Relaxed structures from a DFT study of interstitial Mo in Pb2ZrTiO6 (R3m)

They can include metastable forms and reference structures, such as a clean host or a free molecule. Learned potentials proposed many of the starting structures, and made any amorphous part.

A periodic cell (MoO78Pb26Ti13Zr13, charge +3, atomic moments summing to 2.7 μB), relaxed in r2SCAN:
131
Lattice="11.4679 -3.3105 4.7477 8.6009 1.6552 -9.4954 2.867 8.2762 9.4954" pbc="T T T"
O 9.925 2.492 -7.607
Ti 8.581 1.656 -6.265
O 12.946 0.745 -5.303
O 7.18 0.84 -5.314
O 15.748 0.787 -5.313
O 10.048 0.863 -5.305
O 8.609 3.328 -5.331
Pb 11.332 3.283 -4.801
Zr 11.44 0.012 -3.894
Zr 17.167 0.03 -3.907
Zr 8.565 5 -3.871
O 12.986 -0.938 -2.896
O 15.685 -0.948 -2.898
O 18.695 -0.863 -2.869
O 11.514 1.715 -2.861
O 17.288 1.768 -2.868
O 10.066 4.016 -2.872
O 7.089 4.082 -2.86
O 5.755 1.789 -2.823
O 12.793 4.033 -2.821
Pb 8.539 1.803 -2.456
Pb 14.136 1.769 -2.482
Pb 11.479 6.848 -2.506
Ti 14.349 -1.549 -1.538
Ti 17.138 3.244 -1.526
Ti 5.695 3.331 -1.496
Ti 11.408 3.367 -1.479
O 2.874 0.026 -0.554
O 14.302 0.009 -0.564
O 10.034 2.438 -0.56
O 7.184 2.526 -0.557
O 12.869 2.471 -0.553
O 18.61 2.47 -0.576
O 17.229 4.974 -0.598
O 12.902 7.428 -0.569
O 10.054 7.492 -0.582
O 8.605 -0.014 -0.521
O 4.299 2.51 -0.544
O 15.78 2.477 -0.537
O 11.429 4.949 -0.522
Pb 5.638 -0.02 -0.073
Pb 11.431 0.146 -0.059
Pb 8.531 4.999 -0.142
Pb 14.298 5.082 -0.084
Pb 17.154 0.079 -0.04
Zr 11.445 6.659 0.849
Zr 2.835 1.654 0.866
Zr 8.548 1.664 0.879
Zr 14.307 1.705 0.878
Zr 17.157 6.65 0.868
O 2.924 3.453 1.848
O 7.268 5.704 1.835
O 11.495 -1.527 1.895
O 4.372 0.76 1.886
O 7.1 0.75 1.919
O 10.134 0.817 1.877
O 12.831 0.777 1.883
O 15.837 0.788 1.885
O 8.659 3.416 1.873
O 14.322 3.422 1.906
O 20.052 3.413 1.891
O 15.717 5.7 1.891
O 9.971 5.755 1.895
O 13.009 5.793 1.853
O 18.72 5.759 1.87
O 11.521 8.404 1.881
Pb 11.445 3.335 2.236
Pb 17.133 3.398 2.243
Pb 5.588 3.451 2.237
Pb 8.474 -1.594 2.278
Pb 14.239 -1.576 2.27
Pb 14.236 8.269 2.275
Pb 8.475 8.423 2.262
Ti 8.669 4.943 3.08
Ti 5.691 0.042 3.215
Ti 11.422 0.005 3.225
Ti 14.312 4.98 3.231
Ti 20.056 5.005 3.24
O 10.05 4.135 4.134
O 10.04 -0.817 4.193
O 12.929 -0.777 4.173
O 5.728 1.611 4.22
O 11.521 1.659 4.178
O 17.206 1.666 4.184
O 4.249 4.056 4.175
O 7.182 4.113 4.214
O 15.761 4.144 4.191
O 18.663 4.146 4.19
O 12.888 4.187 4.19
O 8.623 6.616 4.22
O 14.347 6.63 4.159
O 20.105 6.638 4.174
Pb 14.268 1.6 4.614
Pb 17.118 6.809 4.584
Pb 11.403 -3.275 4.681
Pb 8.512 1.721 4.683
Pb 11.375 6.617 4.673
Mo 7.184 5.78 5.44
Zr 11.507 3.259 5.545
Zr 17.208 3.344 5.513
Zr 5.62 3.228 5.602
Zr 8.637 8.404 5.615
O 7.183 2.339 6.61
O 13.048 2.472 6.604
O 9.899 2.553 6.606
O 11.364 5.036 6.603
O 12.855 7.285 6.627
O 10.17 7.478 6.618
O 5.741 5.017 6.672
O 4.301 7.395 6.7
O 7.119 7.415 6.669
O 15.847 2.42 6.764
O 17.257 4.925 6.801
Pb 11.337 -0.103 7.036
Pb 14.114 5.12 6.95
Pb 9.039 4.698 7.148
Ti 14.252 1.599 7.963
Ti 5.71 6.667 8.011
Ti 11.466 6.72 7.983
Pb 16.679 3.621 8.694
O 12.887 0.845 8.94
O 14.434 3.306 8.922
O 15.804 5.721 8.92
O 10.031 5.76 8.89
O 12.885 5.772 8.9
O 18.681 5.89 8.934
O 7.099 5.841 9.03
Pb 11.455 3.33 9.487
Zr 14.31 5.031 10.394
O 12.83 4.042 11.343
O 8.656 6.711 11.381

A periodic cell (MoO78Pb26Ti13Zr13, charge +5, atomic moments summing to 0.9 μB), relaxed in r2SCAN:
131
Lattice="11.4679 -3.3105 4.7477 8.6009 1.6552 -9.4954 2.867 8.2762 9.4954" pbc="T T T"
O 9.974 2.523 -7.663
Ti 8.589 1.654 -6.244
O 7.189 0.855 -5.276
O 10.079 0.926 -5.311
O 12.888 0.939 -5.285
O 8.562 3.331 -5.314
O 15.723 0.882 -5.218
Pb 11.406 3.273 -4.79
Zr 11.467 0.007 -3.888
Zr 17.263 -0.041 -3.881
Zr 8.532 4.947 -3.844
O 13.01 -0.877 -2.921
O 15.665 -0.801 -2.892
Pb 14.427 1.306 -2.864
O 10.067 4.091 -2.861
O 18.735 -0.915 -2.845
O 5.808 1.712 -2.828
O 11.417 1.739 -2.802
O 17.146 1.736 -2.808
O 6.978 4.128 -2.846
O 12.744 4.144 -2.819
Pb 8.687 1.504 -2.458
Pb 11.35 6.508 -2.444
Ti 14.35 -1.746 -1.531
Ti 5.877 3.272 -1.53
Ti 11.383 3.313 -1.519
Ti 17.243 3.307 -1.521
O 14.355 0.045 -0.722
O 4.121 2.767 -0.743
O 2.875 0.018 -0.567
O 8.698 0.009 -0.551
O 18.709 2.562 -0.567
O 11.32 5.019 -0.576
O 7.091 2.457 -0.456
O 9.942 2.557 -0.549
O 12.963 7.369 -0.488
O 10.074 7.531 -0.484
O 12.791 2.691 -0.411
O 15.844 2.677 -0.416
Pb 11.317 -0.21 -0.154
Pb 17.239 -0.243 -0.159
Pb 14.273 5.108 -0.201
Pb 5.736 -0.114 -0.03
Pb 8.699 4.886 -0.031
Pb 11.458 9.801 -0.039
Zr 14.309 1.719 0.392
Zr 2.864 1.75 0.82
Zr 8.596 1.626 0.902
Zr 11.492 6.567 0.935
Zr 17.143 6.55 0.919
O 15.742 0.546 1.752
O 12.925 0.576 1.77
O 4.395 0.882 1.807
O 12.982 5.462 1.848
O 15.654 5.462 1.827
O 11.373 -1.573 1.919
O 7.092 0.727 1.899
O 10.214 0.85 1.871
O 8.625 3.389 1.935
O 20.118 3.4 1.942
O 2.905 3.486 1.945
O 7.271 5.755 1.947
O 9.945 5.764 1.914
O 18.695 5.757 1.931
O 11.576 8.357 1.912
Pb 14.353 -2.191 2.004
Pb 8.539 -1.901 2.226
O 14.392 2.616 2.339
Pb 5.712 3.239 2.332
Pb 11.431 3.286 2.285
Pb 17.072 3.28 2.304
Pb 8.615 8.134 2.299
Pb 14.325 8.511 2.278
Mo 14.341 0.715 2.992
Ti 5.771 -0.011 3.23
Ti 11.322 -0.007 3.199
Ti 8.574 4.932 3.278
Ti 20.087 4.912 3.275
Ti 14.325 5.043 3.314
O 13.067 -0.518 4.02
O 11.498 1.701 4.144
O 14.32 6.677 4.106
O 5.762 1.685 4.186
O 17.147 1.674 4.174
O 7.169 4.168 4.246
O 10.066 4.191 4.211
O 18.637 4.172 4.228
O 8.607 6.633 4.203
O 20.037 6.641 4.197
O 10.081 -0.791 4.271
O 4.352 4.197 4.262
O 12.97 4.18 4.338
O 15.763 4.199 4.281
Pb 8.546 1.619 4.707
Pb 5.727 6.415 4.657
Pb 11.48 6.55 4.741
Pb 17.266 6.502 4.662
Pb 14.342 2.094 5.218
Zr 11.394 3.311 5.603
Zr 17.297 3.284 5.606
Zr 8.656 8.214 5.649
Zr 5.702 3.236 5.683
O 9.942 2.404 6.609
O 12.846 7.38 6.623
O 7.296 2.501 6.673
O 5.775 5.05 6.67
O 11.419 5.053 6.704
O 17.328 5.078 6.654
O 4.393 7.414 6.691
O 7.083 7.425 6.661
O 10.163 7.407 6.689
O 12.946 2.529 6.792
O 15.716 2.593 6.78
Pb 8.532 4.853 7.027
Pb 11.479 -0.035 7.069
Pb 14.279 5.024 7.114
Ti 5.72 6.556 8.033
Ti 11.4 6.563 8.024
Ti 14.322 1.626 8.184
O 8.732 3.365 8.903
O 12.928 0.791 9.035
O 7.153 5.743 8.974
O 12.94 5.837 8.96
O 15.788 5.834 8.976
O 18.673 5.894 8.995
O 14.333 3.296 9.051
O 10.043 5.868 9.074
Pb 11.356 3.239 9.436
Zr 14.285 4.907 10.421
O 12.752 4.153 11.436
O 8.515 6.69 11.419

A periodic cell (MoO78Pb26Ti13Zr13, charge +4, atomic moments summing to 1.8 μB), relaxed in r2SCAN:
131
Lattice="11.4679 -3.3105 4.7477 8.6009 1.6552 -9.4954 2.867 8.2762 9.4954" pbc="T T T"
O 9.934 2.491 -7.597
Ti 8.586 1.646 -6.278
O 7.202 0.782 -5.326
O 12.963 0.753 -5.273
O 15.761 0.785 -5.308
O 10.063 0.869 -5.301
O 8.61 3.301 -5.318
Pb 11.267 3.248 -4.812
Zr 11.438 -0.003 -3.887
Zr 17.161 0.021 -3.901
Zr 8.556 4.997 -3.873
O 15.691 -0.957 -2.887
O 12.995 -0.939 -2.882
O 18.698 -0.887 -2.864
O 17.301 1.751 -2.857
O 10.048 3.994 -2.85
O 11.507 1.696 -2.838
O 5.767 1.786 -2.789
O 12.771 4.027 -2.795
O 7.093 4.083 -2.845
Pb 14.114 1.711 -2.466
Pb 11.411 6.823 -2.512
Pb 8.564 1.82 -2.449
Ti 14.355 -1.565 -1.523
Ti 17.127 3.243 -1.53
Ti 5.694 3.328 -1.487
Ti 11.403 3.36 -1.457
O 2.891 0.018 -0.557
O 18.609 2.452 -0.571
O 17.225 4.963 -0.595
O 12.927 7.398 -0.569
O 10.074 7.499 -0.576
O 8.608 -0.027 -0.508
O 14.307 -0.001 -0.547
O 10.046 2.408 -0.537
O 4.326 2.502 -0.516
O 7.211 2.544 -0.542
O 12.869 2.459 -0.539
O 15.794 2.451 -0.517
O 11.426 4.942 -0.502
Pb 8.429 5.03 -0.227
Pb 5.646 -0.019 -0.078
Pb 11.426 0.139 -0.063
Pb 14.29 5.064 -0.089
Pb 17.14 0.126 -0.046
Zr 11.444 6.647 0.843
Zr 2.838 1.653 0.869
Zr 8.555 1.652 0.879
Zr 14.311 1.699 0.885
Zr 17.15 6.646 0.86
O 7.278 5.695 1.835
O 11.543 -1.548 1.918
O 4.378 0.749 1.891
O 7.111 0.71 1.899
O 10.126 0.776 1.892
O 12.83 0.78 1.89
O 15.837 0.779 1.904
O 2.948 3.44 1.857
O 8.641 3.382 1.932
O 14.31 3.413 1.918
O 20.102 3.39 1.917
O 15.727 5.673 1.887
O 18.714 5.726 1.878
O 13.016 5.79 1.858
O 11.569 8.396 1.868
O 9.979 5.802 1.955
Pb 17.117 3.432 2.235
Pb 5.569 3.455 2.225
Pb 8.442 8.412 2.243
Pb 8.462 -1.574 2.269
Pb 14.219 -1.55 2.258
Pb 11.511 3.297 2.254
Pb 14.208 8.259 2.27
Ti 8.718 4.909 3.014
Ti 5.683 0.021 3.206
Ti 11.415 -0.01 3.228
Ti 14.314 4.984 3.234
Ti 20.054 5.009 3.242
Pb 5.205 6.907 3.953
O 10.062 4.143 4.146
O 10.058 -0.835 4.212
O 12.952 -0.766 4.182
O 5.777 1.62 4.195
O 11.529 1.657 4.174
O 17.248 1.661 4.204
O 4.253 4.044 4.185
O 15.777 4.148 4.188
O 18.69 4.116 4.205
O 12.899 4.179 4.199
O 14.358 6.628 4.163
O 20.111 6.623 4.192
O 7.185 4.184 4.295
O 8.548 6.576 4.296
Pb 14.244 1.582 4.621
Pb 17.108 6.811 4.583
Pb 8.501 1.703 4.686
Pb 11.373 6.591 4.672
Zr 17.196 3.343 5.52
Mo 7.17 5.776 5.469
Zr 5.582 3.149 5.595
Zr 11.501 3.249 5.553
Zr 8.688 8.449 5.609
O 7.176 2.311 6.622
O 13.04 2.446 6.616
O 9.899 2.543 6.621
O 5.797 4.982 6.616
O 11.373 5.018 6.62
O 12.863 7.27 6.639
O 7.162 7.372 6.613
O 10.176 7.466 6.629
O 4.324 7.371 6.702
O 15.851 2.424 6.781
O 17.281 4.921 6.815
Pb 11.326 -0.102 7.037
Pb 14.106 5.104 6.964
Pb 9.046 4.699 7.158
Ti 14.251 1.582 7.974
Ti 5.674 6.675 8.037
Ti 11.472 6.715 7.986
O 14.43 3.283 8.943
O 10.044 5.746 8.907
O 15.818 5.701 8.931
O 12.893 5.757 8.917
O 18.701 5.896 8.945
O 12.895 0.816 8.951
O 7.109 5.835 9.013
Pb 11.456 3.345 9.491
Zr 14.32 5.021 10.398
O 12.841 4.038 11.356
O 8.665 6.691 11.402
Pb 14.236 4.999 14.174

A periodic cell (MoO36Pb12Ti6Zr6, charge +4, atomic moments summing to 1.8 μB), relaxed in r2SCAN:
61
Lattice="5.7339 -6.621 -4.7477 -2.867 8.2762 -4.7477 5.7339 6.621 4.7477" pbc="T T T"
O 3.036 0.168 -7.645
O 1.572 2.544 -7.483
O 4.238 2.721 -7.522
Ti 2.797 1.659 -6.267
O 4.397 0.891 -5.365
O 4.309 5.611 -5.346
O 1.38 5.75 -5.335
O 5.575 -1.731 -5.206
O 7.11 5.633 -5.243
O 2.976 3.2 -5.139
Pb 5.505 3.17 -4.885
Zr 2.762 4.979 -4.074
Zr 5.595 -0.031 -3.924
Zr 8.526 5.003 -3.892
O 5.558 1.766 -2.882
O 2.994 6.738 -2.912
O 4.059 -0.767 -2.788
O 1.371 4.155 -2.751
Pb 5.883 -3.419 -2.705
O 4.366 4.251 -2.729
O 7.088 -0.716 -2.599
Pb 2.966 1.391 -2.585
O 7.203 4.013 -2.622
Pb 5.418 6.556 -2.563
O 1.486 9.142 -2.578
Pb 8.595 2.037 -2.545
Pb -0.189 6.465 -2.529
O 4.336 9.024 -2.486
Ti 2.828 -1.68 -1.463
Ti -0.109 3.244 -1.513
Ti 5.808 3.281 -1.461
Ti 2.821 8.319 -1.543
Ti 8.624 -1.751 -1.337
Pb 2.809 4.29 -1.073
O 4.185 2.483 -0.618
O 7.017 2.223 -0.453
O 9.93 2.441 -0.522
O 1.367 2.499 -0.511
O 7.259 7.404 -0.46
O 4.31 12.292 -0.498
O 2.768 -0.037 -0.365
O 4.168 7.064 -0.354
Pb 5.912 -0.039 -0.316
O 5.853 4.749 -0.271
O 1.629 7.17 -0.286
O 8.412 -0.24 -0.183
O 2.993 9.689 -0.219
Pb 5.521 9.962 -0.186
Pb 0.172 0.048 -0.121
Pb 8.589 4.861 -0.113
Zr 8.609 1.568 0.95
Zr 2.961 1.667 0.915
Mo 2.855 5.996 0.856
Zr 5.852 6.68 0.867
O 2.835 3.819 1.657
O 8.422 3.426 1.853
O 5.626 8.439 1.868
O 4.354 10.782 1.981
Pb 5.883 3.499 2.075
O 7.124 5.753 2.125
O 4.28 5.926 2.181

A periodic cell (MoO36Pb12Ti6Zr6, charge +2, atomic moments summing to 3.6 μB), relaxed in r2SCAN:
61
Lattice="5.7339 -6.621 -4.7477 -2.867 8.2762 -4.7477 5.7339 6.621 4.7477" pbc="T T T"
O 4.11 2.5 -7.595
Ti 2.929 1.707 -6.354
O 5.727 -1.662 -5.271
O 2.709 3.294 -5.26
O 4.194 5.847 -5.269
O 4.198 0.861 -5.19
Pb 6.063 3.205 -5.192
O 7.032 5.755 -5.16
O 1.297 5.824 -5.087
Pb 0.219 3.223 -4.939
Pb 2.867 -1.114 -4.725
Zr 5.733 -0.056 -3.971
Zr 2.938 4.944 -3.952
Pb 8.603 1.062 -3.184
O 1.292 4.114 -2.829
O 7.057 4.093 -2.798
O 8.485 6.683 -2.805
O 4.165 9.027 -2.826
Pb 6.015 -3.322 -2.666
O 4.18 -0.862 -2.744
O 7.132 -0.835 -2.702
O 5.598 1.659 -2.679
O 4.213 4.035 -2.672
O 2.711 6.593 -2.663
O 7.102 8.952 -2.688
Pb 0.254 6.468 -2.642
Pb 6.04 6.637 -2.642
O 1.343 8.978 -2.648
Pb 3.078 1.655 -2.529
Ti 2.942 8.269 -1.675
Ti 5.698 3.279 -1.591
Mo 8.535 3.282 -1.591
Ti 2.947 -1.713 -1.49
Ti 8.671 -1.721 -1.515
Ti 0.116 3.269 -1.541
Pb 6.056 -0.052 -0.492
O 2.702 0.001 -0.511
O 4.226 2.524 -0.462
Pb 3.132 4.832 -0.502
O 5.604 4.91 -0.479
O 7.143 7.406 -0.49
O 2.769 9.921 -0.53
O 4.223 12.528 -0.513
O 8.477 -0.093 -0.418
O 1.385 2.504 -0.446
O 7.061 2.472 -0.378
O 10.055 2.499 -0.437
O 4.185 7.448 -0.43
O 1.407 7.546 -0.359
Pb 0.24 -0.009 -0.291
Zr 2.924 11.621 0.719
Zr 5.74 6.617 0.843
Zr 2.949 1.608 0.851
Zr 8.676 1.596 0.893
O 7.154 5.665 1.938
O 2.703 3.309 2.043
Pb 6.051 3.338 2.021
O 4.18 5.713 1.972
O 5.721 8.328 1.963
O 4.29 10.706 1.987
O 8.479 3.289 2.097

A periodic cell (MoO78Pb26Ti13Zr13, charge +2, atomic moments summing to 3.6 μB), relaxed in r2SCAN:
131
Lattice="11.4679 -3.3105 4.7477 8.6009 1.6552 -9.4954 2.867 8.2762 9.4954" pbc="T T T"
O 9.9 2.477 -7.644
Ti 8.692 1.696 -6.417
O 9.948 0.835 -5.256
O 12.872 0.835 -5.301
O 8.52 3.289 -5.301
O 15.687 0.788 -5.247
O 7.13 0.867 -5.225
Pb 11.662 3.206 -4.884
Zr 11.583 -0.013 -3.92
Zr 17.287 0.025 -3.923
Pb 8.631 1.035 -3.232
O 15.636 -0.821 -2.872
O 5.621 1.725 -2.859
O 11.45 1.76 -2.896
O 7.073 4.127 -2.852
O 12.771 4.132 -2.883
O 12.93 -0.914 -2.812
O 17.093 1.746 -2.843
O 10.037 4.132 -2.808
O 18.567 -0.922 -2.716
Pb 14.567 1.608 -2.549
Pb 11.612 6.529 -2.492
Mo 8.548 3.3 -1.648
Ti 5.646 3.368 -1.55
Ti 14.394 -1.641 -1.532
Ti 11.581 3.293 -1.538
Ti 17.243 3.308 -1.547
O 14.275 0.009 -0.55
O 4.259 2.462 -0.564
O 15.702 2.558 -0.557
O 11.519 4.975 -0.56
O 17.114 4.96 -0.559
O 8.51 -0.099 -0.451
O 2.741 -0.005 -0.542
O 7.07 2.417 -0.479
O 10.068 2.493 -0.494
O 12.856 2.465 -0.529
O 18.564 2.499 -0.529
O 9.962 7.434 -0.542
O 12.839 7.526 -0.53
Pb 6.044 0.032 -0.291
Pb 17.444 -0.159 -0.239
Pb 14.552 4.879 -0.208
Pb 11.608 0.014 -0.122
Pb 8.61 5.494 0.05
Zr 20.116 1.736 0.68
Zr 2.976 1.64 0.841
Zr 14.41 1.639 0.834
Zr 11.558 6.621 0.837
Zr 8.657 1.679 0.898
O 19.987 3.414 1.842
O 11.388 -1.574 1.913
O 7.076 0.73 1.892
O 10.047 0.711 1.929
O 12.763 0.818 1.862
O 2.782 3.385 1.875
O 14.189 3.403 1.879
O 7.15 5.713 1.915
O 15.639 5.729 1.859
O 18.62 5.673 1.942
O 11.358 8.374 1.909
O 4.305 0.706 1.962
O 15.767 0.759 1.979
O 8.481 3.347 2.023
O 9.929 5.808 1.96
O 12.869 5.753 2.026
Pb 14.511 -1.698 2.213
Pb 8.85 -1.511 2.159
Pb 11.713 3.308 2.181
Pb 5.955 3.437 2.193
Pb 17.476 3.387 2.187
Pb 14.641 8.328 2.161
Pb 8.82 8.39 2.246
Ti 5.82 0.029 3.186
Ti 11.545 0.019 3.223
Ti 14.44 4.967 3.17
Ti 20.13 5.059 3.171
Ti 8.656 4.967 3.261
O 10.006 -0.791 4.202
O 12.848 -0.815 4.233
O 5.673 1.632 4.215
O 17.119 1.608 4.245
O 11.405 1.652 4.203
O 15.71 4.098 4.198
O 18.632 4.089 4.191
O 4.279 4.178 4.197
O 7.095 4.21 4.213
O 12.845 4.179 4.196
O 8.469 6.597 4.239
O 14.268 6.585 4.211
O 19.964 6.592 4.242
O 9.955 4.148 4.279
Pb 11.784 6.421 4.347
Pb 8.752 1.679 4.618
Pb 14.435 1.669 4.641
Pb 5.844 6.51 4.606
Pb 17.42 6.735 4.578
Zr 5.777 3.29 5.584
Zr 11.519 3.319 5.601
Zr 17.172 3.378 5.594
Zr 8.554 8.219 5.587
O 12.932 2.372 6.634
O 9.911 2.461 6.63
O 15.641 2.454 6.621
O 6.98 7.445 6.648
O 12.799 7.39 6.631
O 7.209 2.442 6.659
O 11.358 5.034 6.678
O 5.625 5.054 6.666
O 17.114 5.061 6.675
O 4.287 7.398 6.73
Pb 11.773 0.06 6.829
O 10.018 7.446 6.761
Pb 8.832 4.899 6.953
Pb 14.516 5.061 6.996
Ti 14.409 1.685 7.97
Ti 5.784 6.584 7.961
Ti 11.53 6.593 7.984
O 12.893 0.855 8.892
O 14.274 3.309 8.942
O 18.618 5.833 8.948
O 7.095 5.793 8.996
O 10.02 5.754 8.951
O 12.867 5.758 8.957
O 15.743 5.828 8.951
Pb 3.161 8.219 9.166
Pb 11.616 3.379 9.358
Zr 8.65 4.984 10.328
Zr 14.414 4.964 10.337
O 12.761 4.147 11.373
O 8.494 6.651 11.454

A periodic cell (MoO36Pb12Ti6Zr6, charge +6), relaxed in r2SCAN:
61
Lattice="5.7339 -6.621 -4.7477 -2.867 8.2762 -4.7477 5.7339 6.621 4.7477" pbc="T T T"
O 4.202 2.456 -7.574
Ti 3.043 1.666 -6.305
O 5.861 -1.541 -5.302
O 2.85 3.354 -5.34
O 7.237 5.997 -5.294
O 4.238 0.832 -5.184
O 1.407 5.895 -5.2
O 4.363 5.932 -5.21
O 4.398 -3.793 -4.951
Pb 5.735 3.163 -4.815
Pb -0.004 3.587 -4.238
Zr 2.892 4.999 -3.957
Zr 8.578 4.964 -3.946
Zr 5.645 -0.086 -3.791
O 4.388 8.82 -3.033
O 7.118 8.815 -3
O 4.203 -1.19 -2.887
Pb 8.536 1.379 -2.883
O 4.377 4.105 -2.869
O 7.032 4.144 -2.916
O 1.607 9.112 -2.879
O 7.244 -0.842 -2.827
O 5.713 1.719 -2.76
Pb 5.737 6.121 -2.806
O 2.834 6.704 -2.753
O 1.435 4.149 -2.729
O -1.346 4.253 -2.702
O 8.617 6.676 -2.739
Pb 5.626 -3.323 -2.505
Pb 2.823 1.799 -2.469
Pb -0.024 6.547 -2.464
O 5.751 10.759 -2.289
Mo 5.741 8.924 -1.764
Ti 8.585 -1.676 -1.588
Ti 2.698 8.262 -1.567
Ti 2.847 -1.514 -1.452
Ti 5.652 3.291 -1.507
Ti 0.063 3.339 -1.309
O 8.687 0.129 -0.765
O 5.722 5.104 -0.651
O 4.488 7.846 -0.682
O 6.971 7.822 -0.684
O 2.915 0.09 -0.595
O 2.887 10.016 -0.63
O 4.262 2.59 -0.516
O 4.32 12.542 -0.484
O 1.487 2.586 -0.436
O 7.124 2.772 -0.435
Pb 8.558 5.052 -0.361
O 1.49 7.553 -0.396
Pb 5.639 -0.155 -0.168
Pb 2.875 4.913 -0.185
Zr 8.578 1.738 0.372
Zr 5.794 6.632 0.833
Zr 2.872 1.694 0.918
O 4.178 5.915 1.734
O 7.273 5.663 1.832
O 2.968 3.441 1.95
O 5.753 8.425 2.024
Pb 5.714 3.309 2.25
Pb 5.729 6.432 4.529

A periodic cell (MoO78Pb26Ti13Zr13, charge +6), relaxed in r2SCAN:
131
Lattice="11.4679 -3.3105 4.7477 8.6009 1.6552 -9.4954 2.867 8.2762 9.4954" pbc="T T T"
O 9.967 2.516 -7.663
Ti 8.599 1.638 -6.239
O 7.18 0.878 -5.255
O 10.079 0.921 -5.299
O 12.89 0.93 -5.276
O 8.566 3.33 -5.319
O 15.72 0.845 -5.228
Pb 11.423 3.264 -4.775
Zr 11.455 -0.006 -3.875
Zr 17.255 -0.04 -3.865
Zr 8.549 4.935 -3.842
O 13.012 -0.87 -2.923
O 15.665 -0.832 -2.898
Pb 14.389 1.294 -2.921
O 6.965 4.11 -2.863
O 10.07 4.075 -2.853
O 18.732 -0.913 -2.835
O 5.774 1.704 -2.792
O 11.434 1.726 -2.785
O 17.143 1.729 -2.791
O 12.757 4.12 -2.806
Pb 8.691 1.481 -2.457
Pb 11.396 6.516 -2.432
Ti 14.352 -1.752 -1.533
Ti 5.903 3.267 -1.52
Ti 11.381 3.312 -1.512
Ti 17.261 3.289 -1.522
O 14.355 0.061 -0.757
O 4.094 2.824 -0.719
O 2.881 0.015 -0.566
O 18.71 2.547 -0.565
O 11.333 5.014 -0.571
O 8.689 0.001 -0.546
O 9.945 2.546 -0.541
O 12.939 7.375 -0.492
O 10.051 7.5 -0.46
O 7.098 2.45 -0.449
O 12.786 2.689 -0.383
O 15.865 2.704 -0.375
Pb 17.28 -0.264 -0.184
Pb 11.302 -0.23 -0.189
Pb 14.297 5.115 -0.209
Pb 5.768 -0.147 -0.041
Pb 8.715 4.892 -0.019
Pb 11.451 9.787 -0.029
Zr 14.324 1.716 0.332
Zr 2.882 1.72 0.846
Zr 8.606 1.623 0.91
Zr 17.141 6.529 0.919
Zr 11.506 6.559 0.948
O 12.982 0.476 1.707
O 15.672 0.491 1.723
O 4.389 0.851 1.838
O 15.666 5.44 1.848
O 13 5.451 1.85
O 7.102 0.699 1.897
O 10.225 0.825 1.87
O 9.972 5.73 1.931
O 7.291 5.763 1.946
O 18.713 5.781 1.931
O 11.55 8.346 1.935
Pb 14.349 -2.25 1.983
O 11.395 -1.599 1.974
O 8.608 3.375 1.951
O 20.04 3.383 1.952
O 2.887 3.466 1.951
Pb 8.471 -1.889 2.234
Pb 5.747 3.282 2.348
Pb 11.448 3.313 2.289
Pb 17.208 3.291 2.321
Pb 8.634 8.135 2.304
Pb 14.369 8.499 2.286
O 14.31 2.464 2.406
Mo 14.317 0.631 2.954
Ti 5.773 0.003 3.229
Ti 11.286 -0.02 3.203
Ti 8.589 4.931 3.285
Ti 20.106 4.923 3.287
Ti 14.341 5.057 3.33
O 13.098 -0.489 4.03
O 11.524 1.683 4.13
O 14.337 6.677 4.124
O 5.781 1.674 4.196
O 17.187 1.662 4.164
O 7.162 4.175 4.246
O 10.058 4.171 4.231
O 18.611 4.189 4.217
O 8.642 6.633 4.209
O 20.061 6.636 4.199
O 10.072 -0.774 4.297
O 15.722 4.138 4.3
O 4.348 4.176 4.269
O 12.952 4.176 4.304
Pb 8.545 1.636 4.718
Pb 5.709 6.397 4.658
Pb 11.456 6.524 4.744
Pb 17.278 6.516 4.668
Pb 14.381 2.062 5.197
Zr 11.422 3.291 5.599
Zr 17.308 3.287 5.616
Zr 5.711 3.233 5.698
Zr 8.654 8.209 5.656
O 9.96 2.391 6.61
O 12.847 7.373 6.65
O 7.308 2.502 6.684
O 5.739 5.039 6.686
O 11.409 5.041 6.704
O 17.295 5.064 6.668
O 4.398 7.41 6.686
O 7.082 7.401 6.664
O 10.168 7.412 6.69
O 12.984 2.54 6.776
O 15.749 2.536 6.779
Pb 8.58 4.829 7.029
Pb 11.501 -0.057 7.07
Pb 14.305 4.984 7.132
Ti 5.726 6.544 8.04
Ti 11.406 6.552 8.022
Ti 14.328 1.615 8.18
O 8.759 3.361 8.906
O 12.92 0.813 9.048
O 14.37 3.3 9.035
O 7.13 5.716 8.99
O 12.931 5.827 8.98
O 15.785 5.855 8.993
O 18.66 5.883 9.008
O 10.022 5.883 9.064
Pb 11.364 3.217 9.44
Zr 14.271 4.904 10.434
O 8.517 6.67 11.423
O 12.779 4.085 11.451
